Relaxed structures: Hf4GeSi

Films of Hf4GeSi with (100) faces were cut to different thicknesses. Each has the bulk's composition, and bare surfaces. The in-plane lattice was held at the bulk's, and all atoms relaxed.

The (100) surface of Hf4GeSi (I422), 6.5 Å film, relaxed in r2SCAN (VASP):
12
Lattice="5.2261 0 0 0 6.5661 0 0 0 18.3077" pbc="T T F"
Hf 1.27 1.09 6.676
Hf 3.956 5.476 6.676
Ge 2.613 3.283 7.404
Si 0 3.283 7.518
Hf 3.915 1.029 8.571
Hf 1.311 5.537 8.571
Hf 1.302 2.254 9.737
Hf 3.924 4.312 9.737
Si 2.613 0 10.79
Ge 0 0 10.904
Hf 3.883 2.193 11.632
Hf 1.343 4.373 11.632

The (100) surface of Hf4GeSi (I422), 6.5 Å film, relaxed in PBEsol (GPAW):
12
Lattice="5.2128 0 0 0 6.5362 0 0 0 18.3077" pbc="T T F"
Hf 1.265 1.068 6.689
Hf 3.948 5.469 6.689
Ge 2.606 3.268 7.41
Si 0 3.268 7.526
Hf 3.905 1.031 8.574
Hf 1.307 5.505 8.574
Hf 1.299 2.237 9.734
Hf 3.914 4.3 9.734
Si 2.606 0 10.782
Ge 0 0 10.898
Hf 3.871 2.201 11.619
Hf 1.341 4.336 11.619

The (100) surface of Hf4GeSi (I422), 9.8 Å film, relaxed in r2SCAN (VASP):
18
Lattice="5.2261 0 0 0 6.5661 0 0 0 21.576" pbc="T T F"
Hf 1.266 1.102 6.648
Hf 3.96 5.464 6.648
Ge 2.613 3.283 7.414
Si 0 3.283 7.535
Hf 3.906 1.021 8.539
Hf 1.321 5.545 8.539
Hf 1.315 2.255 9.742
Hf 3.911 4.311 9.742
Ge 0 0 10.788
Si 2.613 0 10.788
Hf 3.911 2.255 11.834
Hf 1.315 4.311 11.834
Hf 1.321 1.021 13.037
Hf 3.906 5.545 13.037
Si 0 3.283 14.041
Ge 2.613 3.283 14.162
Hf 3.96 1.102 14.928
Hf 1.266 5.464 14.928

The (100) surface of Hf4GeSi (I422), 9.8 Å film, relaxed in PBEsol (GPAW):
18
Lattice="5.2128 0 0 0 6.5362 0 0 0 21.576" pbc="T T F"
Hf 1.261 1.074 6.67
Hf 3.951 5.462 6.67
Ge 2.606 3.268 7.418
Si 0 3.268 7.545
Hf 3.895 1.03 8.552
Hf 1.318 5.506 8.552
Hf 1.312 2.247 9.748
Hf 3.901 4.289 9.748
Ge 0 0 10.788
Si 2.606 0 10.788
Hf 3.901 2.247 11.828
Hf 1.312 4.289 11.828
Hf 1.318 1.03 13.024
Hf 3.895 5.506 13.024
Si 0 3.268 14.031
Ge 2.606 3.268 14.158
Hf 3.951 1.074 14.906
Hf 1.261 5.462 14.906

The (100) surface of Hf4GeSi (I422), 13.1 Å film, relaxed in r2SCAN (VASP):
24
Lattice="5.2261 0 0 0 6.5661 0 0 0 24.8442" pbc="T T F"
Hf 1.267 1.103 6.637
Hf 3.959 5.463 6.637
Ge 2.613 3.283 7.418
Si 0 3.283 7.534
Hf 3.906 1.017 8.53
Hf 1.32 5.549 8.53
Hf 1.315 2.256 9.739
Hf 3.911 4.31 9.739
Ge 0 0 10.782
Si 2.613 0 10.79
Hf 3.92 2.259 11.814
Hf 1.306 4.307 11.814
Hf 1.307 1.024 13.031
Hf 3.919 5.542 13.031
Si 0 3.283 14.055
Ge 2.613 3.283 14.062
Hf 3.928 1.027 15.106
Hf 1.298 5.539 15.106
Hf 1.293 2.266 16.314
Hf 3.933 4.3 16.314
Si 2.613 0 17.31
Ge 0 0 17.426
Hf 3.88 2.18 18.207
Hf 1.346 4.386 18.207

The (100) surface of Hf4GeSi (I422), 13.1 Å film, relaxed in PBEsol (GPAW):
24
Lattice="5.2128 0 0 0 6.5362 0 0 0 24.8442" pbc="T T F"
Hf 1.262 1.077 6.661
Hf 3.95 5.459 6.661
Ge 2.606 3.268 7.428
Si 0 3.268 7.549
Hf 3.895 1.021 8.546
Hf 1.318 5.515 8.546
Hf 1.312 2.249 9.748
Hf 3.901 4.287 9.748
Ge 0 0 10.785
Si 2.606 0 10.794
Hf 3.911 2.247 11.818
Hf 1.302 4.289 11.818
Hf 1.304 1.021 13.026
Hf 3.908 5.515 13.026
Si 0 3.268 14.05
Ge 2.606 3.268 14.059
Hf 3.919 1.019 15.097
Hf 1.294 5.517 15.097
Hf 1.289 2.247 16.299
Hf 3.924 4.289 16.299
Si 2.606 0 17.295
Ge 0 0 17.417
Hf 3.869 2.191 18.183
Hf 1.344 4.345 18.183
